Relaxed structures from a DFT study of H on Te's site in Te (P3121)

They can include metastable forms and reference structures, such as a clean host or a free molecule. Learned potentials proposed many of the starting structures, and made any amorphous part.

A periodic cell (HTe116, charge -1), relaxed in r2SCAN+rVV10:
117
Lattice="11.1806 11.6192 5.9455 -11.1806 11.6192 -5.9455 -6.7084 11.6192 11.8911" pbc="T T T"
Te -5.048 8.779 -1.982
Te -7.306 12.627 -2.045
Te -9.529 16.514 -1.975
Te -5.053 16.511 -1.986
Te -5.041 6.726 0.007
Te -0.578 6.714 0.011
Te -7.284 10.609 -0.027
Te -2.805 10.592 -0.001
Te -9.523 14.442 -0.003
Te -5.072 14.432 -0.019
Te -0.59 14.468 0.006
Te -11.77 18.333 0.017
Te -7.286 18.334 0.003
Te -2.831 18.339 -0.012
Te -0.368 22.33 0.125
Te -3.045 23.149 1.867
Te -1.028 3.877 1.987
Te 3.423 3.876 1.968
Te 1.216 7.737 1.991
Te -3.262 7.758 1.989
Te -5.509 11.617 1.972
Te -1.027 11.615 1.989
Te 3.452 11.618 1.983
Te -12.263 15.499 1.98
Te -7.746 15.49 1.975
Te -3.291 15.466 1.965
Te 1.196 15.494 1.982
Te -5.487 19.342 1.985
Te 3.447 19.348 1.983
Te -14.547 19.424 2.045
Te -10.004 19.374 2.002
Te -1.018 19.368 1.96
H 0.626 23.293 3.07
Te -2.793 20.391 3.946
Te -4.925 24.219 3.896
Te -2.822 4.904 3.968
Te -5.053 8.777 3.973
Te -0.571 8.763 3.979
Te 3.895 8.771 3.972
Te -7.284 12.642 3.967
Te -2.814 12.634 3.973
Te 1.667 12.642 3.97
Te 6.157 12.637 3.969
Te -9.521 16.526 3.959
Te -5.049 16.497 3.962
Te -0.591 16.538 3.952
Te 3.908 16.51 3.962
Te -11.79 20.428 3.982
Te -7.264 20.377 3.967
Te 1.679 20.372 3.955
Te -0.502 24.159 3.996
Te 6.201 10.576 5.94
Te -9.518 14.471 5.949
Te -0.588 14.48 5.937
Te -11.759 18.347 5.939
Te -7.278 18.325 5.949
Te -2.828 18.336 5.932
Te 1.657 18.337 5.942
Te -9.497 22.194 5.939
Te -5.021 22.224 5.916
Te -7.295 26.078 5.95
Te -2.86 26.082 5.939
Te -7.291 10.572 5.953
Te -2.811 10.575 5.963
Te 1.678 10.592 5.959
Te -5.056 14.445 5.957
Te 3.903 14.461 5.953
Te 8.377 14.464 5.952
Te -14.04 22.228 5.997
Te -0.572 22.161 6.006
Te -1.038 11.616 7.944
Te 3.495 11.612 7.933
Te -7.738 15.492 7.929
Te -3.282 15.484 7.938
Te 1.201 15.516 7.916
Te 5.697 15.489 7.925
Te -5.491 19.334 7.943
Te -9.973 19.365 7.923
Te -1.05 19.366 7.929
Te 3.436 19.362 7.93
Te -12.196 23.228 7.912
Te -7.719 23.228 7.92
Te -3.273 23.256 7.933
Te -9.98 27.107 7.919
Te -5.525 27.12 7.935
Te -5.52 11.598 7.95
Te 1.209 23.23 7.962
Te -2.829 12.626 9.935
Te 1.695 12.631 9.905
Te -9.524 16.523 9.912
Te -5.071 16.491 9.928
Te -0.595 16.51 9.911
Te 3.904 16.502 9.914
Te -7.279 20.384 9.914
Te -2.819 20.4 9.918
Te 1.649 20.383 9.912
Te -9.503 24.265 9.905
Te -5.061 24.279 9.907
Te -0.577 24.275 9.926
Te -7.312 28.154 9.911
Te -2.837 28.18 9.904
Te -7.281 12.614 9.973
Te -5.211 32.127 10.01
Te -5.076 14.431 11.885
Te -0.581 14.447 11.884
Te -2.803 18.346 11.91
Te 1.643 18.305 11.878
Te 6.121 18.357 11.926
Te -5.043 22.213 11.895
Te -0.555 22.224 11.91
Te -2.817 26.102 11.885
Te -5.091 29.993 11.904
Te -0.989 19.368 13.897
Te 3.39 19.361 13.88
Te 1.253 23.236 13.899
Te -1.024 27.106 13.867
Te 1.612 20.384 15.856

A periodic cell (HTe53, charge +1), relaxed in r2SCAN+rVV10 with forces of up to 0.11 eV/Å left:
54
Lattice="-13.4167 0 0 -6.7084 -11.6192 0 -6.7084 3.8731 11.8911" pbc="T T T"
Te -13.957 -8.832 0.021
Te -18.35 -8.736 0.015
Te -11.733 -4.969 0.021
Te -16.181 -4.922 0.012
Te -7.255 -4.915 0.011
Te -9.456 -1.075 0.022
Te -4.998 -1.068 0.014
H -12.677 -0.338 0.87
Te -12.175 -7.753 1.992
Te -16.603 -7.705 2.009
Te -7.675 -7.736 1.955
Te -9.895 -3.926 1.998
Te -5.452 -3.854 1.989
Te -14.397 -3.84 2.004
Te -7.68 -0.01 1.995
Te -3.266 0.034 2.018
Te -9.437 -6.626 3.841
Te -18.396 -6.672 3.936
Te -16.195 -2.812 3.936
Te -9.453 0.989 3.93
Te -13.915 -6.717 3.958
Te -11.634 -2.948 3.981
Te -7.208 -2.819 3.954
Te -5.051 1.029 3.959
Te -14.283 1.274 4.361
Te -22.897 -8.813 5.939
Te -13.989 -8.834 5.948
Te -16.205 -4.924 5.939
Te -18.42 -8.76 5.99
Te -11.716 -4.981 5.977
Te -20.661 -4.927 5.965
Te -18.446 -1.084 5.974
Te -9.473 -1.085 5.95
Te -14.045 -0.947 6.026
Te -12.166 -7.798 7.888
Te -16.617 -7.733 7.918
Te -18.88 -3.867 7.945
Te -14.44 -3.857 7.92
Te -7.712 0.006 7.918
Te -21.026 -7.747 7.999
Te -9.898 -3.878 7.963
Te -16.646 -0.006 7.958
Te -12.179 0.028 7.992
Te -22.851 -6.76 9.914
Te -18.417 -6.713 9.875
Te -13.918 -6.691 9.915
Te -20.646 -2.839 9.897
Te -16.181 -2.799 9.866
Te -11.689 -2.822 9.89
Te -18.413 1.031 9.923
Te -9.524 1.005 9.856
Te -13.957 1.075 9.932
Te -20.616 2.824 11.826
Te -16.173 -4.933 11.855

A periodic cell (HTe116, charge +1), relaxed in r2SCAN+rVV10 with forces of up to 0.15 eV/Å left:
117
Lattice="11.1806 11.6192 5.9455 -11.1806 11.6192 -5.9455 -6.7084 11.6192 11.8911" pbc="T T T"
H -10.544 11.449 -5.022
Te -5.059 8.778 -1.978
Te -7.396 12.619 -2.05
Te -5.067 16.55 -1.973
Te -9.539 16.565 -1.976
Te -5.078 6.692 0
Te -0.595 6.723 -0.005
Te -7.316 10.588 -0.029
Te -2.812 10.589 -0.001
Te -9.511 14.496 0.025
Te -5.092 14.454 -0.009
Te -0.598 14.477 -0.007
Te -7.294 18.34 0
Te -2.805 18.327 -0.009
Te -11.759 18.358 -0.004
Te -0.528 22.275 0.003
Te -1.053 3.898 1.952
Te 3.443 3.911 1.996
Te -3.283 7.722 1.995
Te 1.202 7.742 1.975
Te -5.53 11.608 1.955
Te -1.034 11.624 1.978
Te 3.421 11.614 1.984
Te -12.142 15.506 2.006
Te -7.699 15.5 1.976
Te -3.3 15.475 1.97
Te 1.192 15.482 1.985
Te 3.48 19.319 1.971
Te -14.454 19.361 1.988
Te -9.995 19.374 1.996
Te -5.507 19.351 1.982
Te -1.025 19.353 1.986
Te -3.303 23.25 2.004
Te -2.841 5.034 3.848
Te -0.584 8.8 3.95
Te 1.704 20.345 3.94
Te -5.079 8.791 3.975
Te 3.875 8.794 3.959
Te -7.296 12.648 3.952
Te -2.832 12.654 3.957
Te 1.637 12.651 3.964
Te 6.111 12.652 3.967
Te -9.536 16.527 3.954
Te -5.067 16.53 3.967
Te -0.603 16.526 3.959
Te 3.89 16.503 3.951
Te -11.793 20.421 3.971
Te -7.287 20.394 3.965
Te -2.819 20.397 3.953
Te -5.121 24.271 3.953
Te -0.93 24.51 4.382
Te -7.295 10.57 5.945
Te -2.805 10.585 5.946
Te 1.639 10.575 5.947
Te -9.533 14.446 5.949
Te 3.865 14.434 5.941
Te -5.064 14.456 5.95
Te -0.601 14.457 5.944
Te 8.343 14.455 5.934
Te -11.771 18.333 5.948
Te -7.295 18.326 5.945
Te -2.811 18.333 5.932
Te 1.651 18.321 5.935
Te -7.329 26.074 5.934
Te -2.827 26.093 5.906
Te 6.135 10.577 5.955
Te -14.033 22.215 5.982
Te -9.536 22.193 5.952
Te -5.074 22.206 5.953
Te -0.67 22.289 6.061
Te -5.492 11.607 7.908
Te -1.035 11.617 7.937
Te 3.424 11.601 7.923
Te -7.746 15.479 7.925
Te -3.279 15.49 7.93
Te 1.186 15.512 7.917
Te 5.641 15.482 7.909
Te -5.509 19.335 7.939
Te -9.986 19.362 7.934
Te -1.031 19.372 7.919
Te 3.427 19.358 7.93
Te -12.246 23.238 7.932
Te -7.765 23.246 7.933
Te -10.004 27.109 7.935
Te -5.546 27.089 7.908
Te -3.313 23.236 7.959
Te 1.203 23.256 7.988
Te -2.826 12.643 9.925
Te 1.653 12.643 9.913
Te -7.277 12.672 9.88
Te -9.542 16.523 9.901
Te -5.071 16.522 9.918
Te -0.597 16.537 9.908
Te 3.871 16.535 9.898
Te -7.299 20.408 9.9
Te -2.824 20.409 9.904
Te 1.643 20.387 9.914
Te -9.553 24.286 9.902
Te -5.109 24.296 9.937
Te -2.816 28.121 9.895
Te -7.31 28.183 9.937
Te -5.059 32.024 9.908
Te -0.6 24.276 9.956
Te -5.036 14.491 11.921
Te -0.598 14.459 11.898
Te -2.814 18.341 11.897
Te 1.64 18.31 11.897
Te 6.117 18.339 11.9
Te -5.073 22.203 11.899
Te -0.597 22.186 11.916
Te -2.827 26.064 11.896
Te -5.036 29.931 11.883
Te -1.043 19.364 13.875
Te 3.413 19.357 13.875
Te 1.185 23.226 13.882
Te -1.027 27.091 13.87
Te 1.615 20.398 15.834

A periodic cell (HTe116, charge -1), relaxed in r2SCAN+rVV10 with forces of up to 0.20 eV/Å left:
117
Lattice="11.1806 11.6192 5.9455 -11.1806 11.6192 -5.9455 -6.7084 11.6192 11.8911" pbc="T T T"
Te -5.056 8.784 -1.98
Te -7.311 12.627 -2.045
Te -9.531 16.52 -1.98
Te -5.056 16.518 -1.988
Te -5.046 6.717 0.008
Te -0.587 6.711 0.008
Te -7.286 10.599 -0.025
Te -2.812 10.585 0.003
Te -9.52 14.438 -0.005
Te -5.078 14.428 -0.017
Te -0.59 14.465 0.006
Te -11.767 18.332 0.014
Te -7.292 18.33 0.002
Te -2.822 18.344 -0.01
Te -0.365 22.318 0.121
Te -3.06 23.145 1.866
Te -1.031 3.872 1.975
Te 3.428 3.875 1.966
Te 1.212 7.73 1.984
Te -3.265 7.75 1.987
Te -5.512 11.614 1.972
Te -1.031 11.614 1.987
Te 3.448 11.616 1.982
Te -12.253 15.493 1.975
Te -7.747 15.485 1.975
Te -3.291 15.464 1.963
Te 1.195 15.487 1.982
Te -5.489 19.34 1.978
Te 3.447 19.341 1.984
Te -14.546 19.423 2.044
Te -10.004 19.374 1.999
Te -1.012 19.372 1.965
H 0.582 23.244 3.033
Te -0.593 16.544 3.947
Te -2.799 20.406 3.937
Te -4.935 24.228 3.888
Te -2.82 4.904 3.96
Te -5.058 8.787 3.965
Te -0.578 8.773 3.971
Te 3.885 8.778 3.964
Te -2.819 12.647 3.968
Te 6.146 12.647 3.964
Te -7.289 12.652 3.964
Te 1.657 12.653 3.963
Te -9.528 16.535 3.953
Te -5.055 16.509 3.956
Te 3.902 16.514 3.955
Te -11.793 20.44 3.976
Te -7.266 20.382 3.962
Te 1.677 20.364 3.96
Te -0.507 24.151 3.981
Te 6.195 10.571 5.935
Te -9.517 14.47 5.949
Te -0.592 14.475 5.937
Te -11.764 18.347 5.942
Te -7.283 18.323 5.946
Te -2.829 18.337 5.928
Te 1.654 18.327 5.943
Te -9.497 22.187 5.945
Te -5.023 22.222 5.912
Te -7.286 26.071 5.941
Te -2.856 26.077 5.942
Te -7.294 10.568 5.952
Te -2.81 10.574 5.96
Te 1.671 10.585 5.953
Te -5.058 14.446 5.956
Te 3.897 14.454 5.951
Te 8.372 14.455 5.95
Te -0.574 22.15 6.001
Te -14.033 22.226 5.993
Te -5.52 11.593 7.949
Te -1.038 11.616 7.939
Te 3.486 11.603 7.927
Te -7.743 15.49 7.928
Te -3.283 15.483 7.935
Te 1.194 15.51 7.918
Te 5.692 15.48 7.92
Te -5.499 19.339 7.937
Te -9.978 19.362 7.927
Te -1.055 19.363 7.927
Te 3.435 19.358 7.929
Te -12.195 23.222 7.913
Te -7.723 23.231 7.925
Te -3.274 23.251 7.928
Te -9.976 27.104 7.919
Te -5.522 27.11 7.931
Te 1.208 23.226 7.957
Te -2.832 12.636 9.931
Te 1.691 12.628 9.904
Te -9.533 16.528 9.907
Te -5.073 16.5 9.922
Te -0.602 16.519 9.909
Te 3.902 16.511 9.908
Te -7.288 20.393 9.91
Te -2.826 20.407 9.912
Te 1.647 20.388 9.908
Te -9.512 24.27 9.905
Te -5.065 24.284 9.904
Te -0.579 24.281 9.921
Te -7.308 28.16 9.907
Te -2.835 28.183 9.893
Te -7.286 12.611 9.968
Te -5.217 32.136 10.01
Te -5.071 14.435 11.883
Te -0.582 14.444 11.886
Te -2.804 18.342 11.91
Te 1.647 18.307 11.884
Te 6.125 18.354 11.921
Te -5.047 22.207 11.895
Te -0.557 22.223 11.909
Te -2.817 26.097 11.885
Te -5.09 29.988 11.908
Te -0.995 19.366 13.893
Te 3.403 19.363 13.885
Te 1.25 23.235 13.899
Te -1.023 27.101 13.867
Te 1.606 20.393 15.848

A periodic cell (HTe116, charge -1), relaxed in r2SCAN+rVV10 with forces of up to 0.13 eV/Å left:
117
Lattice="11.1806 11.6192 5.9455 -11.1806 11.6192 -5.9455 -6.7084 11.6192 11.8911" pbc="T T T"
H -10.735 11.599 -4.966
Te -5.058 8.8 -1.991
Te -7.342 12.628 -2.045
Te -9.575 16.476 -1.996
Te -5.062 16.53 -1.986
Te -9.701 14.32 -0.103
Te -5.045 6.728 0
Te -0.579 6.702 0.024
Te -7.304 10.602 -0.03
Te -2.811 10.586 0.002
Te -5.105 14.42 -0.037
Te -0.578 14.463 0
Te -11.784 18.322 0.014
Te -7.324 18.295 0.006
Te -2.832 18.324 0.006
Te -0.55 22.307 -0.028
Te -7.857 15.421 1.917
Te -3.316 15.464 1.947
Te -1.021 3.847 2.003
Te 3.44 3.881 1.98
Te 1.21 7.741 2
Te -3.266 7.755 1.984
Te -5.519 11.621 1.96
Te -1.029 11.612 1.987
Te 3.446 11.613 1.99
Te -12.276 15.481 1.971
Te 1.193 15.498 1.984
Te -5.519 19.333 1.973
Te -14.465 19.369 1.992
Te -10.009 19.367 1.997
Te -1.046 19.353 1.987
Te 3.42 19.364 2.002
Te -3.097 23.296 2.061
Te -0.374 24.126 3.827
Te -7.304 12.669 3.933
Te -9.559 16.504 3.921
Te -5.076 16.52 3.933
Te -2.841 20.402 3.942
Te -2.828 4.893 3.973
Te -5.063 8.791 3.958
Te -0.585 8.776 3.974
Te 3.867 8.76 3.978
Te 6.134 12.634 3.983
Te -2.821 12.657 3.959
Te 1.657 12.656 3.963
Te -0.602 16.536 3.956
Te 3.895 16.533 3.954
Te -11.787 20.418 3.98
Te -7.289 20.383 3.955
Te 1.627 20.426 3.973
Te -5.001 24.281 3.959
Te -7.292 10.595 5.931
Te -9.557 14.443 5.932
Te -5.071 14.458 5.928
Te -0.582 14.475 5.948
Te -11.767 18.338 5.95
Te -7.313 18.312 5.93
Te -2.859 18.32 5.927
Te 1.638 18.353 5.932
Te -5.039 22.214 5.939
Te -0.588 22.219 5.879
Te -2.81 10.591 5.958
Te 1.665 10.59 5.96
Te 6.213 10.609 5.994
Te 3.894 14.471 5.951
Te 8.373 14.463 5.955
Te -14.032 22.239 6.008
Te -9.502 22.201 5.951
Te -7.283 26.088 5.955
Te -2.895 26.089 5.963
Te -5.51 11.621 7.901
Te 3.477 11.608 7.928
Te -7.769 15.476 7.91
Te -3.291 15.489 7.916
Te 1.199 15.525 7.922
Te 5.688 15.493 7.928
Te -5.527 19.33 7.926
Te -9.986 19.366 7.923
Te -1.081 19.354 7.909
Te 3.423 19.369 7.921
Te -12.202 23.248 7.933
Te -7.725 23.239 7.938
Te -3.24 23.232 7.904
Te 1.165 23.239 7.909
Te -9.973 27.127 7.929
Te -5.459 27.103 7.912
Te -1.04 11.621 7.952
Te -2.829 12.648 9.935
Te 1.681 12.641 9.91
Te -7.308 12.701 9.851
Te -9.538 16.529 9.908
Te -5.075 16.521 9.899
Te -0.597 16.544 9.905
Te 3.898 16.528 9.914
Te -7.297 20.386 9.919
Te -2.845 20.396 9.892
Te 1.635 20.403 9.898
Te -9.511 24.277 9.908
Te -5.037 24.269 9.899
Te -0.605 24.284 9.899
Te -7.279 28.143 9.888
Te -2.833 28.167 9.921
Te -5.061 32.04 9.916
Te -5.041 14.486 11.897
Te -0.572 14.477 11.89
Te -2.836 18.337 11.9
Te 1.643 18.333 11.891
Te 6.121 18.341 11.896
Te -5.046 22.21 11.896
Te -0.601 22.198 11.887
Te -2.826 26.084 11.898
Te -5.067 29.965 11.902
Te -1.06 19.363 13.878
Te 3.412 19.36 13.873
Te 1.184 23.214 13.864
Te -1.035 27.105 13.875
Te 1.607 20.376 15.849

A periodic cell (HTe53, net moment 1 μB), relaxed in r2SCAN+rVV10:
54
Lattice="-13.4167 0 0 -6.7084 -11.6192 0 -6.7084 3.8731 11.8911" pbc="T T T"
Te -13.94 -1.007 0.018
Te -13.961 -8.823 0.071
Te -9.494 -8.84 0.057
Te -18.398 -8.741 0.057
Te -16.188 -4.914 0.061
Te -11.723 -4.941 0.075
Te -7.261 -4.932 0.067
Te -4.98 -1.074 0.074
Te -9.472 -1.045 0.103
H -12.851 -0.174 1.019
Te -12.163 -7.758 2.043
Te -7.701 -7.782 2.049
Te -16.638 -7.738 2.05
Te -5.459 -3.877 2.044
Te -14.408 -3.851 2.054
Te -9.915 -3.9 2.057
Te -7.664 0 2.055
Te -3.168 0.012 2.079
Te -18.43 -6.736 3.99
Te -13.92 -6.737 4.006
Te -9.46 -6.716 3.981
Te -11.66 -2.913 4.019
Te -16.192 -2.843 3.994
Te -7.217 -2.84 4.003
Te -9.452 0.995 3.98
Te -4.979 1.024 4.006
Te -13.958 1.052 4.102
Te -18.511 -8.873 5.982
Te -22.932 -8.832 6.003
Te -13.97 -8.835 5.997
Te -16.241 -4.97 6.005
Te -11.741 -4.97 6.014
Te -20.68 -4.945 6.016
Te -18.427 -1.076 6.02
Te -9.482 -1.073 5.997
Te -14.007 -0.994 5.995
Te -12.147 -7.763 7.945
Te -21.128 -7.771 8.007
Te -16.691 -7.78 7.952
Te -18.899 -3.877 7.994
Te -14.477 -3.896 7.982
Te -9.935 -3.874 8.001
Te -16.628 0 7.992
Te -12.219 0.016 8.017
Te -7.715 0.009 7.97
Te -18.411 -6.745 9.93
Te -13.938 -6.697 9.925
Te -16.197 -2.851 9.946
Te -20.656 -2.839 9.947
Te -11.714 -2.818 9.936
Te -9.518 1.018 9.91
Te -22.877 -6.736 9.982
Te -18.389 1.04 9.965
Te -13.975 1.058 9.98

A periodic cell (HTe53, net moment 1 μB), relaxed in r2SCAN+rVV10:
54
Lattice="-13.4167 0 0 -6.7084 -11.6192 0 -6.7084 3.8731 11.8911" pbc="T T T"
Te -14.021 -8.848 0.003
Te -16.29 -4.968 0.01
Te -11.807 -4.955 0.01
Te -7.321 -4.942 0
Te -9.597 -1.058 0.038
Te -3.246 -0.04 1.933
Te -12.222 -7.776 1.979
Te -7.757 -7.774 1.969
Te -16.692 -7.731 1.977
Te -14.495 -3.865 1.966
Te -10.002 -3.909 1.983
Te -5.536 -3.875 1.984
Te -7.748 -0.029 1.982
H -12.628 0.23 3.16
Te -13.988 -6.751 3.936
Te -9.515 -6.752 3.93
Te -18.471 -6.724 3.932
Te -7.297 -2.854 3.942
Te -16.253 -2.836 3.928
Te -9.472 1.001 3.932
Te -5.01 1.005 3.911
Te -11.737 -2.945 3.953
Te -13.903 0.968 4.008
Te -14.029 -8.855 5.932
Te -18.492 -8.835 5.944
Te -16.292 -4.947 5.936
Te -9.558 -1.074 5.939
Te -23.004 -8.85 5.958
Te -20.747 -4.967 5.952
Te -11.816 -5.001 5.954
Te -18.499 -1.063 5.96
Te -14.029 -1.078 5.965
Te -21.206 -7.8 7.944
Te -12.235 -7.787 7.895
Te -16.692 -7.75 7.923
Te -18.96 -3.886 7.924
Te -14.53 -3.851 7.911
Te -10.004 -3.899 7.923
Te -7.783 -0.008 7.913
Te -16.73 0.021 7.958
Te -12.242 0.008 7.988
Te -22.949 -6.753 9.906
Te -14.018 -6.801 9.891
Te -18.466 -6.721 9.866
Te -20.721 -2.868 9.879
Te -16.258 -2.822 9.876
Te -11.776 -2.837 9.867
Te -14.041 1.049 9.917
Te -9.586 1.013 9.874
Te -18.523 1.051 9.91
Te -7.374 2.748 11.764
Te -16.265 -4.947 11.885
Te -11.753 -4.88 11.869
Te -11.781 2.793 11.873

A periodic cell (HTe53, charge +1), relaxed in HSE06:
54
Lattice="-13.4167 0 0 -6.7084 -11.6192 0 -6.7084 3.8731 11.8911" pbc="T T T"
Te -13.982 -8.788 0.023
Te -18.36 -8.713 0.015
Te -16.187 -4.883 0.022
Te -11.751 -4.943 0.034
Te -7.262 -4.885 0.026
Te -5.018 -1.034 0.024
Te -9.496 -1.041 0.057
H -12.819 -0.219 0.904
Te -7.744 -7.735 1.943
Te -12.246 -7.758 1.993
Te -16.655 -7.691 2.009
Te -9.96 -3.952 2.016
Te -5.514 -3.851 1.997
Te -14.469 -3.832 2.008
Te -7.738 0 2.002
Te -3.333 0.04 2.018
Te -9.447 -6.644 3.824
Te -18.404 -6.687 3.942
Te -16.21 -2.832 3.949
Te -9.484 0.983 3.925
Te -13.939 -6.734 3.957
Te -11.658 -2.97 3.993
Te -7.229 -2.838 3.955
Te -5.061 1.012 3.972
Te -14.355 1.308 4.432
Te -22.882 -8.764 5.936
Te -16.213 -4.879 5.946
Te -9.478 -1.031 5.949
Te -14.022 -8.801 5.95
Te -18.403 -8.708 5.981
Te -11.699 -4.958 5.974
Te -20.668 -4.881 5.962
Te -18.462 -1.039 5.98
Te -14.067 -0.909 6.055
Te -12.246 -7.812 7.906
Te -16.68 -7.714 7.932
Te -18.946 -3.862 7.945
Te -14.487 -3.841 7.919
Te -7.78 0.008 7.934
Te -21.06 -7.743 7.995
Te -9.946 -3.878 7.962
Te -16.722 0.001 7.968
Te -12.247 0.044 7.995
Te -22.851 -6.804 9.918
Te -18.448 -6.735 9.89
Te -13.935 -6.723 9.888
Te -20.663 -2.858 9.901
Te -11.683 -2.853 9.905
Te -16.195 -2.829 9.876
Te -18.439 1.002 9.941
Te -9.54 0.988 9.869
Te -13.977 1.055 9.949
Te -7.265 2.884 11.83
Te -16.193 -4.905 11.859

A periodic cell (HTe53, net moment 1 μB), relaxed in HSE06:
54
Lattice="-13.4167 0 0 -6.7084 -11.6192 0 -6.7084 3.8731 11.8911" pbc="T T T"
Te -13.971 -8.78 0.002
Te -16.245 -4.908 0.004
Te -11.763 -4.885 0.003
Te -9.552 -0.994 0.044
Te -3.253 -0.007 1.935
Te -7.77 -7.752 1.956
Te -16.698 -7.696 1.967
Te -12.223 -7.739 1.97
Te -10.006 -3.886 1.979
Te -5.551 -3.851 1.973
Te -14.509 -3.843 1.961
Te -7.748 0.008 1.978
H -12.811 0.125 3.037
Te -9.469 -6.754 3.924
Te -18.437 -6.724 3.923
Te -13.945 -6.747 3.927
Te -11.703 -2.933 3.949
Te -7.26 -2.85 3.934
Te -16.223 -2.837 3.922
Te -9.457 1.009 3.915
Te -4.968 1.008 3.909
Te -13.919 0.942 3.986
Te -18.456 -8.778 5.927
Te -13.981 -8.794 5.923
Te -20.703 -4.901 5.942
Te -16.254 -4.889 5.925
Te -11.762 -4.94 5.942
Te -18.457 -1.003 5.949
Te -9.507 -1.006 5.929
Te -22.944 -8.789 5.952
Te -14.01 -1.034 5.959
Te -21.206 -7.757 7.933
Te -12.239 -7.759 7.893
Te -16.718 -7.728 7.903
Te -18.97 -3.856 7.918
Te -10.009 -3.868 7.918
Te -14.544 -3.835 7.907
Te -16.735 0.042 7.944
Te -7.787 0.016 7.916
Te -12.264 0.029 7.957
Te -14 -6.799 9.859
Te -22.899 -6.748 9.907
Te -18.431 -6.726 9.863
Te -20.68 -2.865 9.88
Te -16.229 -2.826 9.871
Te -11.736 -2.833 9.867
Te -14.004 1.046 9.899
Te -9.548 1.011 9.869
Te -18.47 1.056 9.898
Te -7.364 2.782 11.712
Te -16.229 -4.892 11.876
Te -11.708 -4.824 11.863
Te -13.994 -1.013 11.882
Te -11.74 2.852 11.871

A periodic cell (HTe53, charge -1), relaxed in HSE06:
54
Lattice="-13.4167 0 0 -6.7084 -11.6192 0 -6.7084 3.8731 11.8911" pbc="T T T"
Te -11.789 -4.844 0.005
Te -9.526 -1.001 0.035
Te -13.873 -0.927 0.071
Te -16.734 -7.717 1.94
Te -7.766 -7.742 1.948
Te -14.469 -3.776 1.949
Te -3.092 -0.033 1.861
Te -12.237 -7.734 1.962
Te -10.027 -3.878 1.989
Te -5.527 -3.843 1.969
Te -7.705 0.003 1.958
H -12.772 0.092 3.069
Te -9.473 -6.773 3.921
Te -18.436 -6.743 3.914
Te -13.949 -6.732 3.919
Te -7.25 -2.855 3.928
Te -16.202 -2.798 3.901
Te -9.451 0.989 3.878
Te -4.908 0.991 3.865
Te -11.729 -2.938 3.965
Te -13.894 0.929 3.995
Te -18.435 -8.772 5.929
Te -13.995 -8.785 5.915
Te -9.552 -8.808 5.939
Te -20.707 -4.897 5.936
Te -16.247 -4.85 5.909
Te -9.505 -1.018 5.905
Te -5.04 -0.966 5.93
Te -11.772 -4.958 5.952
Te -14.004 -1.015 5.996
Te -21.212 -7.763 7.906
Te -12.289 -7.751 7.923
Te -16.68 -7.712 7.895
Te -10.031 -3.866 7.924
Te -18.983 -3.842 7.909
Te -14.552 -3.827 7.912
Te -7.812 0.027 7.904
Te -12.247 0.039 7.971
Te -16.806 0.09 7.964
Te -9.575 1.018 9.832
Te -22.893 -6.764 9.894
Te -13.985 -6.762 9.93
Te -18.403 -6.731 9.851
Te -20.692 -2.841 9.872
Te -16.241 -2.809 9.868
Te -11.75 -2.835 9.88
Te -18.563 1.134 9.948
Te -14.001 1.07 9.908
Te -11.766 -4.867 11.834
Te -20.69 -4.886 11.88
Te -16.217 -4.884 11.869
Te -13.989 -0.984 11.886
Te -9.511 -0.954 11.855
Te -11.661 2.864 11.858

A periodic cell (HTe53, charge +1), relaxed in DD-RSH-CAM:
54
Lattice="-13.4167 0 0 -6.7084 -11.6192 0 -6.7084 3.8731 11.8911" pbc="T T T"
Te -13.985 -8.809 0.029
Te -18.368 -8.714 0.014
Te -11.76 -4.953 0.028
Te -16.196 -4.899 0.017
Te -7.281 -4.898 0.018
Te -5.026 -1.056 0.018
Te -9.494 -1.049 0.041
H -12.835 -0.252 0.945
Te -12.219 -7.751 1.999
Te -16.633 -7.691 2.01
Te -7.718 -7.729 1.954
Te -9.936 -3.935 2.008
Te -5.49 -3.852 1.991
Te -14.44 -3.826 2.009
Te -7.71 0 2
Te -3.308 0.036 2.018
Te -9.456 -6.631 3.839
Te -18.415 -6.675 3.94
Te -16.22 -2.811 3.942
Te -9.474 0.995 3.932
Te -13.943 -6.719 3.964
Te -11.661 -2.955 3.992
Te -7.231 -2.823 3.952
Te -5.07 1.026 3.968
Te -14.344 1.3 4.403
Te -22.921 -8.785 5.945
Te -16.23 -4.903 5.943
Te -9.489 -1.063 5.95
Te -14.021 -8.825 5.957
Te -18.425 -8.742 5.984
Te -11.723 -4.979 5.976
Te -20.68 -4.905 5.962
Te -18.477 -1.067 5.976
Te -14.082 -0.929 6.039
Te -12.223 -7.791 7.913
Te -16.659 -7.72 7.926
Te -18.92 -3.86 7.947
Te -14.479 -3.846 7.923
Te -7.755 0.004 7.93
Te -21.055 -7.734 7.994
Te -9.927 -3.871 7.963
Te -16.702 -0.001 7.966
Te -12.226 0.039 7.992
Te -22.863 -6.76 9.92
Te -18.447 -6.715 9.885
Te -13.957 -6.688 9.922
Te -20.668 -2.84 9.902
Te -16.208 -2.806 9.875
Te -11.697 -2.821 9.898
Te -18.441 1.033 9.936
Te -9.551 1.002 9.86
Te -13.992 1.08 9.937
Te -7.281 2.855 11.84
Te -16.201 -4.921 11.862
